Orthorhombic Hf3Co2Ir2Si5 from first principles

Hf3Co2Ir2Si5 was modelled from Hf3Co2Ni2Si5 (Pmm2; itself made from CoSi2 by substitution) by replacing Ni by Ir.

Structure relaxed by r2SCAN in the program VASP. Relaxed separately: PBEsol (VASP), the machine-learned potential MACE-MPA-0 and BEEF-vdW (VASP).

Computing times, on virtual CPUs of a shared Intel Xeon server
Method | k-points | One run
r2SCAN (VASP) | 9×4×6 | 4.5 min on 6 CPUs
PBEsol (VASP) | 9×4×6 | 2 min on 4 CPUs
BEEF-vdW (VASP) | 9×4×6 | 2.8 min on 4 CPUs
MACE-MPA-0 | n/a | under 1 s on 1 CPU
One run is the wall time to compute the 12-atom cell from scratch, at fixed geometry with those k-points, plus any analysis of its bands, orbitals and charges, which differs between methods.

A machine-learned potential finds that this structure, once disturbed, distorts and gains at least 34 meV per atom. The properties listed below are for a state with no moment on Co. BEEF-vdW is a GGA with nonlocal correlation for dispersion forces, fitted with surface chemistry in mind. The density of states is a broadened average over interpolated bands, and can be 20% or more from the value at the Fermi level itself.

The crystal is orthorhombic (Pmm2). Its primitive cell in extended XYZ format, in Å:
12
Lattice="4.0917 0 0 0 7.8936 0 0 0 5.9986" pbc="T T T"
Si 0 5.881 1.385
Si 0 2.012 1.385
Si 2.046 3.947 4.797
Si 2.046 0 4.654
Si 2.046 3.947 1.188
Co 0 0 0.018
Co 0 3.947 0.088
Ir 2.046 5.583 2.942
Ir 2.046 2.31 2.942
Hf 0 1.985 4.53
Hf 0 5.908 4.53
Hf 2.046 0 1.535

Method | Formation energy (eV/atom) | Volume per atom (Å³) | Bulk modulus (GPa) | Density of states within 0.4 eV of E_F (states/eV per atom)
r2SCAN | −0.691 | 16.15 | n/a | 0.42
PBEsol | −0.712 | 15.98 | n/a | 0.48
MACE-MPA-0 | −0.692 | 16.47 | 168 | n/a
BEEF-vdW | −0.600 | 16.49 | n/a | 0.49

It has no band gap in r2SCAN.

At 0 K, MACE-MPA-0 finds no imaginary vibration in a supercell of 48 atoms.